Relaxed structures: Zn5Se2Te3

In Zn5Se2Te3, every Zn atom was replaced by Mg or Hg. Each began in the structure of Zn5Se2Te3, and the atoms and the lattice relaxed within its symmetry.

Zn5Se2Te3 (I-4m2), relaxed in LAK (VASP):
{"group": "I-4m2", "cell": {"a": 4.275, "c": 30.08}, "sites": [["Se", "4f", 0, 0.5, 0.1516], ["Te", "2d", 0, 0.5, 0.75], ["Te", "4f", 0, 0.5, 0.5531], ["Zn", "2a", 0, 0, 0], ["Zn", "4e", 0, 0, 0.1973], ["Zn", "4e", 0, 0, 0.394]]}

Zn5Se2Te3 (I-4m2), relaxed in LDA (SIESTA):
{"group": "I-4m2", "cell": {"a": 4.177, "c": 29.374}, "sites": [["Se", "4f", 0, 0.5, 0.6516], ["Te", "2c", 0, 0.5, 0.25], ["Te", "4f", 0, 0.5, 0.0531], ["Zn", "2b", 0, 0, 0.5], ["Zn", "4e", 0, 0, 0.1061], ["Zn", "4e", 0, 0, 0.3029]]}

Mg5Se2Te3 (I-4m2), relaxed in LAK (VASP):
{"group": "I-4m2", "cell": {"a": 4.459, "c": 31.384}, "sites": [["Mg", "2a", 0, 0, 0], ["Mg", "4e", 0, 0, 0.1965], ["Mg", "4e", 0, 0, 0.3925], ["Se", "4f", 0, 0.5, 0.152], ["Te", "2d", 0, 0.5, 0.75], ["Te", "4f", 0, 0.5, 0.5538]]}

Mg5Se2Te3 (I-4m2), relaxed in LDA (SIESTA):
{"group": "I-4m2", "cell": {"a": 4.414, "c": 30.886}, "sites": [["Mg", "2a", 0, 0, 0], ["Mg", "4e", 0, 0, 0.1968], ["Mg", "4e", 0, 0, 0.393], ["Se", "4f", 0, 0.5, 0.1519], ["Te", "2d", 0, 0.5, 0.75], ["Te", "4f", 0, 0.5, 0.5536]]}

Hg5Se2Te3 (I-4m2), relaxed in LAK (VASP):
{"group": "I-4m2", "cell": {"a": 4.663, "c": 32.502}, "sites": [["Hg", "2a", 0, 0, 0], ["Hg", "4e", 0, 0, 0.1981], ["Hg", "4e", 0, 0, 0.3952], ["Se", "4f", 0, 0.5, 0.1514], ["Te", "2d", 0, 0.5, 0.75], ["Te", "4f", 0, 0.5, 0.5527]]}

Hg5Se2Te3 (I-4m2), relaxed in LDA (SIESTA):
{"group": "I-4m2", "cell": {"a": 4.519, "c": 31.441}, "sites": [["Hg", "2a", 0, 0, 0], ["Hg", "4e", 0, 0, 0.1974], ["Hg", "4e", 0, 0, 0.3945], ["Se", "4f", 0, 0.5, 0.1514], ["Te", "2d", 0, 0.5, 0.75], ["Te", "4f", 0, 0.5, 0.5528]]}
